Monoclinic Sb7AsS12 from first principles

Sb7AsS12 was modelled from Sb2S3 (Pnma) by replacing 12.5% of the Sb by As in an ordered pattern.

Structure relaxed by PBE+D3(BJ) in the program VASP. Also run on that structure: the hybrid PBE0@PBE (GPAW).

Computing times, on virtual CPUs of a shared server
Method | k-points | One run
PBE+D3(BJ) (VASP) | 2×6×2 | not given
GLLB-SC (GPAW) | 2×6×2 | 3.3 min on 4 CPUs
PBE0@PBE (GPAW) | 1×3×1 | 90 s on 4 CPUs
One run is the wall time to compute the 20-atom cell from scratch, at fixed geometry with those k-points, plus any analysis of its bands, orbitals and charges, which differs between methods.

The formation energy's elemental references include the S8 molecule.

The crystal is monoclinic (Pm). Its primitive cell in extended XYZ format, in Å:
20
Lattice="11.1285 0 -0.0324 0 3.8048 0 -0.0316 0 10.9378" pbc="T T T"
S 9.679 2.854 0.666
S 1.289 0.951 10.29
S 6.984 0.951 6.063
S 4.136 2.854 4.825
S 0.565 2.854 4.092
S 10.51 0.951 6.769
S 4.943 0.951 9.527
S 6.1 2.854 1.379
S 3.182 0.951 2.111
S 7.894 2.854 8.807
S 2.31 2.854 7.645
S 8.875 0.951 3.454
As 9.595 2.854 4.947
Sb 1.704 0.951 5.897
Sb 7.224 0.951 10.543
Sb 3.817 2.854 0.344
Sb 10.913 0.951 1.847
Sb 0.129 2.854 8.992
Sb 5.811 2.854 7.299
Sb 5.31 0.951 3.557

At 0 K, the machine-learned potential PET-MAD-S 1.6+D3(BJ) finds it unstable, with imaginary vibration at the zone centre (down to 61i cm⁻¹). Its PBE+D3(BJ) energy of mixing from Sb2S3 and As2S3 in the Pnma structure is +5 meV/atom.

Property | PBE+D3(BJ) | PBE0@PBE
Band gap (eV) | 1.09 | 2.24
Formation energy (eV/atom) | −0.357 | n/a
Volume per atom (Å³) | 23.16 | n/a
Harmonic-mean electron mass (m_e) | 0.438 | n/a

In PBE+D3(BJ) the gap is nearly direct; the valence edge is mainly S p and Sb s; the conduction edge is mainly Sb p and S p.